Trigonal LaIrNi2 from first principles

The starting structure is a calculated one from the Alexandria database (agm003180669).

Structure relaxed by r2SCAN in our DFT code. Also run on that structure: the hybrid HSE06 (our DFT code) and the hybrid HISS+SOC (our DFT code). Relaxed separately: PBEsol (our DFT code).

Computing times, on virtual CPUs of a shared AMD EPYC server
Method | k-points | One run
r2SCAN (our DFT code) | 11×11×11 | 94 s on 1 CPU
r2SCAN (VASP) | 11×11×11 | not given
PBEsol (our DFT code) | 11×11×11 | 48 s on 1 CPU
rMS-RPBEl (VASP) | 11×11×11 | not given
r2SCAN (our DFT code, second run) | 11×11×11 | 59 s on 1 CPU
HSE06 (our DFT code) | 10×10×10 | 1.7 min on 8 CPUs
HISS+SOC (our DFT code) | 10×10×10 | 4 min on 16 CPUs
PBEsol+DMFT (w2dynamics) | 10×10×10 | not given
One run is the wall time to compute the 4-atom cell from scratch, at fixed geometry with those k-points, plus any analysis of its bands, orbitals and charges, which differs between methods. DMFT's k-points and times are for primitive cells, which can have fewer atoms, and one run covers its bands and all the iterations of its loop.

The properties listed below are for a state with no moment on Ni. The Fermi velocity is from interpolated bands, which at times puts it 10 to 20% too low. HSE06 tends to make a metal's bands too wide and its moments too large, so a GGA is often nearer to measurement. HISS+SOC tends to make a metal's bands too wide and its moments too large, so a GGA is often nearer to measurement. HISS is a doubly range-separated hybrid on PBE, with exact exchange only at middle range. The density of states is a broadened average over interpolated bands, and can be 20% or more from the value at the Fermi level itself.

data_LaIrNi2
_symmetry_space_group_name_H-M 'R3m'
_symmetry_Int_Tables_number 160
_cell_length_a 4.234
_cell_length_b 4.234
_cell_length_c 14.585
_cell_angle_alpha 90
_cell_angle_beta 90
_cell_angle_gamma 120
loop_
_atom_site_label
_atom_site_fract_x
_atom_site_fract_y
_atom_site_fract_z
Ni1 0 0 0.8185
Ni2 0 0 0.5113
La1 0 0 0.9998
Ir1 0 0 0.1865

At 0 K, PBEsol finds no imaginary vibration at the zone centre.

Property | Method and value
Formation energy (eV/atom) | r2SCAN gives −0.379, PBEsol gives −0.315
Volume per atom (Å³) | r2SCAN gives 18.87, PBEsol gives 18.38
Bulk modulus (GPa) | PBEsol gives 111
Density of states at E_F (states/eV per atom) | r2SCAN gives 0.62, HSE06 gives 0.43, PBEsol gives 0.75, HISS+SOC gives 0.36
Shear modulus (GPa) | PBEsol gives 37
Highest phonon at Γ (cm⁻¹) | PBEsol gives 260
Mean Fermi velocity (10⁵ m/s) | r2SCAN gives 3.3, HSE06 gives 4.7, PBEsol gives 3.0, HISS+SOC gives 5.4

It has no band gap in r2SCAN, and the states at the Fermi level are mainly Ni d and Ir d. It has none in HSE06 or HISS+SOC either. Dynamical mean-field theory (PBEsol+DMFT in w2dynamics; U = 8.5 eV and J = 0.93 eV on Ni d; no 4f states) describes the paramagnet at 600 K. Such results depend on U and J. The paramagnet is a Fermi liquid. It has a mass enhancement of 1.3 and no large unscreened d moment.